Trigonal SrCoGaO6 from first principles

This crystal was derived from SrIrGaO6 (P312) by replacing Ir by Co, then rearranging the Ga and Co atoms into a pattern of space group P-31c.

Method
The geometry is from r2SCAN (VASP, 520 eV cutoff) under symmetry constraints. Values from PBEsol (VASP) and the machine-learned potential PET-OMat-S follow a separate relaxation.

Computing times, on virtual CPUs of a shared Intel Xeon server
Method | k-points | One run
r2SCAN (VASP) | 7×7×3 | not given
PBEsol (VASP) | 7×7×3 | not given
HSE06 (VASP) | 4×4×2 | not given
PET-OMat-S | n/a | under 1 s on 1 CPU
PBEsol+DMFT (w2dynamics) | 8×8×4 | 12 min on 8 CPUs
One run is the wall time to compute the 18-atom cell from scratch, at fixed geometry with those k-points, plus any analysis of its bands, orbitals and charges, which differs between methods. DMFT's k-points and times are for primitive cells, which can have fewer atoms, and one run covers its bands and all the iterations of its loop.

r2SCAN often misses the gap of magnetic compounds like this one. Bulk SrCoGaO6 (P-31c order) was computed with parallel spins. At its relaxed geometry under PBEsol, one antiparallel start ends about 35 meV per magnetic atom higher, and no other order was tried.

Structure
The crystal is trigonal (P-31c). Its primitive cell in extended XYZ format, in Å:
18
Lattice="5.0179 0 0 -2.509 4.3457 0 0 0 10.7235" pbc="T T T"
O 1.912 0.185 3.735
O -0.597 4.341 9.097
O 3.98 1.699 3.735
O -0.874 1.794 9.097
O 1.635 2.732 3.735
O 1.471 2.827 9.097
O 3.383 2.732 1.626
O -1.471 2.827 6.988
O 3.106 0.185 1.626
O 0.597 4.341 6.988
O 1.038 1.699 1.626
O 0.874 1.794 6.988
Ga 0 2.987 2.681
Ga 2.509 1.539 8.043
Co 0 2.987 8.043
Co 2.509 1.539 2.681
Sr 0 0.09 0
Sr 0 0.09 5.362

Stability
At 0 K, PET-OMat-S finds a vibration that is very soft or unstable.

Properties
Formation energy (eV/atom): r2SCAN gives −1.434, PBEsol gives −1.349
Spin moment per atom (μB): r2SCAN gives 0.44, PBEsol gives 0.44
Volume per atom (Å³): r2SCAN gives 12.99, PBEsol gives 12.81, PET-OMat-S gives 13.33
Bulk modulus (GPa): PET-OMat-S gives 85

It has no band gap in r2SCAN, and the states at the Fermi level are mainly O p. In Quantum ESPRESSO, PBEsol converged to another spin state. Dynamical mean-field theory (PBEsol+DMFT in w2dynamics; U = 8.1 eV and J = 0.88 eV on Co d; a static U of 8 eV on O p) describes the paramagnet at 600 K. Such results depend on U and J, and some true Mott insulators stay metals. The paramagnet is a bad metal, in which d electrons of Co scatter too strongly to form quasiparticles, so it has no mass enhancement. It has unscreened d moments of up to 1.6 μB.